SrTa2S5O (Cm)

SrTa2S5O was built from SrTa2O6 (P-31m) by replacing 83.3% of the O by S in an ordered pattern.

Method
Our DFT code relaxed the cell in r2SCAN, with our DFT code's soft PAW datasets, plane waves to 500 eV, Gaussian smearing of 0.02 eV. A copy was also relaxed with the hybrid HSE06 (VASP) and PBEsol (our DFT code).

Computing times, on virtual CPUs of a shared Intel Xeon server
Method | k-points | One run
r2SCAN (our DFT code) | 6×6×5 | 4.2 min on 1 CPU
PBEsol (our DFT code) | 6×6×5 | 2.8 min on 1 CPU
HSE06 (VASP) | 3×3×3 | not given
One run is the wall time to compute the 9-atom cell from scratch, at fixed geometry with those k-points, plus any analysis of its bands, orbitals and charges, which differs between methods. Semilocal runs correct the energies, forces and stresses of HSE06 (VASP) for a coarse k-mesh, and a single run's time leaves them out.

The formation energy's elemental references include the S8 molecule. The HSE06 k-mesh is coarse, which can put its gap about 0.05 eV off.

Structure
data_SrTa2S5O
_symmetry_space_group_name_H-M 'Cm'
_symmetry_Int_Tables_number 8
_cell_length_a 6.269
_cell_length_b 10.257
_cell_length_c 6.286
_cell_angle_alpha 90
_cell_angle_beta 94.93
_cell_angle_gamma 90
loop_
_atom_site_label
_atom_site_fract_x
_atom_site_fract_y
_atom_site_fract_z
S1 0.2398 0.1995 0.7595
S2 0.3168 0.3283 0.3005
O1 0.6047 0 0.6651
S3 0.3383 0 0.2671
Sr1 0.928 0 0.9279
Ta1 0.0079 0.3406 0.5099

Properties
Property | r2SCAN | HSE06 | PBEsol
Band gap (eV) | 1.58 | 2.14 | 1.24
Formation energy (eV/atom) | −1.720 | −1.590 | −1.519
Volume per atom (Å³) | 22.37 | 22.41 | 21.56
Harmonic-mean electron mass (m_e) | 0.972 | 0.929 | 0.765
Long-wavelength refractive index | 2.68 | n/a | n/a

In r2SCAN the gap is nearly direct; the valence edge is mainly S p; the conduction edge is mainly Ta d. The machine-learned potential MACE-MPA-0 has no result, as it relaxes the crystal to another structure.

Stability
At 0 K, r2SCAN finds it unstable, with imaginary vibration at the zone centre (down to 46i cm⁻¹).